KFe2Hg9 (P6/mmm)

This crystal was modelled from KCo2Hg9 (P6/mmm; itself made from KNi2In9 by substitution) by replacing Co by Fe.

We optimised the atoms and lattice with plane-wave PBE in VASP, keeping the symmetry. We then ran r2SCAN+rVV10 (VASP) on the result. For comparison we relaxed it with the machine-learned potential MACE-MPA-0.

Computing times, on virtual CPUs of a shared server
Method | k-points | One run
PBE (VASP) | 4×4×7 | 3.5 min on 4 CPUs
r2SCAN+rVV10 (VASP) | 4×4×7 | 10 min on 16 CPUs
MACE-MPA-0 | n/a | under 1 s on 1 CPU
One run is the wall time to compute the 12-atom cell from scratch, at fixed geometry with those k-points, plus any analysis of its bands, orbitals and charges, which differs between methods.

The density of states is a broadened average over interpolated bands, and can be 20% or more from the value at the Fermi level itself. The spins were started parallel, and another order may lie lower.

The crystal is hexagonal (P6/mmm). Its primitive cell in fractional coordinates:
a, b, c = 9.268, 9.268, 4.142 Å; α, β, γ = 90°, 90°, 120°
K 0 0 0
Fe 0.6667 0.3333 0
Fe 0.3333 0.6667 0
Hg 0.5968 0.7984 0.5
Hg 0.7984 0.2016 0.5
Hg 0.5 0 0
Hg 0.4032 0.2016 0.5
Hg 0.2016 0.4032 0.5
Hg 0.7984 0.5968 0.5
Hg 0.2016 0.7984 0.5
Hg 0 0.5 0
Hg 0.5 0.5 0

Property | Method and value
Formation energy (eV/atom) | PBE gives 0.184, MACE-MPA-0 gives 0.181
Spin moment per atom (μB) | PBE gives 0.47, r2SCAN+rVV10 gives 0.50
Volume per atom (Å³) | PBE gives 25.68, MACE-MPA-0 gives 26.18
Bulk modulus (GPa) | MACE-MPA-0 gives 27
Density of states within 0.4 eV of E_F (states/eV per atom) | PBE gives 0.80, r2SCAN+rVV10 gives 0.52

It has no band gap in PBE, and the states at the Fermi level are mainly Fe d. Local-orbital PBEsol in the program SIESTA has no result, as it relaxes the crystal to another structure.

At 0 K, MACE-MPA-0 finds a vibration that is very soft or unstable. In PBE it is unstable against its elements.